Relaxed structures: PbZnTe2

In PbZnTe2 at 1.5 GPa, every Te atom was replaced by S or Se. Each began in the structure of PbZnTe2, and the atoms and the lattice relaxed at 1.5 GPa within its symmetry.

PbZnTe2 (R-3m), at 1.5 GPa, relaxed in LDA (CP2K):
{"group": "R-3m", "cell": {"a": 4.166, "c": 20.907}, "sites": [["Pb", "3b", 0, 0, 0.5], ["Te", "6c", 0, 0, 0.2618], ["Zn", "3a", 0, 0, 0]]}

PbZnS2 (R-3m), at 1.5 GPa, relaxed in r2SCAN (VASP):
{"group": "R-3m", "cell": {"a": 3.833, "c": 19.426}, "sites": [["Pb", "3b", 0, 0, 0.5], ["S", "6c", 0, 0, 0.2651], ["Zn", "3a", 0, 0, 0]]}

PbZnS2 (R-3m), at 1.5 GPa, relaxed in PBEsol (GPAW):
{"group": "R-3m", "cell": {"a": 3.792, "c": 19.182}, "sites": [["Pb", "3b", 0, 0, 0.5], ["S", "6c", 0, 0, 0.2655], ["Zn", "3a", 0, 0, 0]]}

PbZnS2 (R-3m), at 1.5 GPa, relaxed in LDA (CP2K):
{"group": "R-3m", "cell": {"a": 3.759, "c": 18.953}, "sites": [["Pb", "3b", 0, 0, 0.5], ["S", "6c", 0, 0, 0.2654], ["Zn", "3a", 0, 0, 0]]}

PbZnSe2 (R-3m), at 1.5 GPa, relaxed in r2SCAN (VASP):
{"group": "R-3m", "cell": {"a": 3.993, "c": 20.163}, "sites": [["Pb", "3b", 0, 0, 0.5], ["Se", "6c", 0, 0, 0.2642], ["Zn", "3a", 0, 0, 0]]}

PbZnSe2 (R-3m), at 1.5 GPa, relaxed in PBEsol (GPAW):
{"group": "R-3m", "cell": {"a": 3.952, "c": 19.874}, "sites": [["Pb", "3b", 0, 0, 0.5], ["Se", "6c", 0, 0, 0.2646], ["Zn", "3a", 0, 0, 0]]}

PbZnSe2 (R-3m), at 1.5 GPa, relaxed in LDA (CP2K):
{"group": "R-3m", "cell": {"a": 3.921, "c": 19.606}, "sites": [["Pb", "3b", 0, 0, 0.5], ["Se", "6c", 0, 0, 0.2639], ["Zn", "3a", 0, 0, 0]]}
